Relaxed structures: SrBaZrVO6

In SrBaZrVO6, every Zr atom was replaced by Ti or Hf. Each began in the structure of SrBaZrVO6, and the atoms and the lattice relaxed within its symmetry.

SrBaHfVO6 (F-43m), spin-polarized, relaxed in PBEsol (VASP):
{"group": "F-43m", "cell": {"a": 7.983}, "sites": [["Ba", "4d", 0.25, 0.25, 0.75], ["Hf", "4a", 0, 0, 0], ["O", "24f", 0, 0, 0.2582], ["Sr", "4c", 0.25, 0.25, 0.25], ["V", "4b", 0, 0, 0.5]]}

SrBaTiVO6 (F-43m), held on the lattice of SrBaZrVO6, spin-polarized, relaxed in r2SCAN (VASP):
{"group": "F-43m", "cell": {"a": 8.062}, "sites": [["Ba", "4d", 0.25, 0.25, 0.75], ["O", "24f", 0, 0, 0.2525], ["Sr", "4c", 0.25, 0.25, 0.25], ["Ti", "4a", 0, 0, 0], ["V", "4b", 0, 0, 0.5]]}

SrBaTiVO6 (F-43m), held on the lattice of SrBaZrVO6, spin-polarized, relaxed in PBEsol (VASP):
{"group": "F-43m", "cell": {"a": 8.015}, "sites": [["Ba", "4d", 0.25, 0.25, 0.75], ["O", "24f", 0, 0, 0.2532], ["Sr", "4c", 0.25, 0.25, 0.25], ["Ti", "4a", 0, 0, 0], ["V", "4b", 0, 0, 0.5]]}
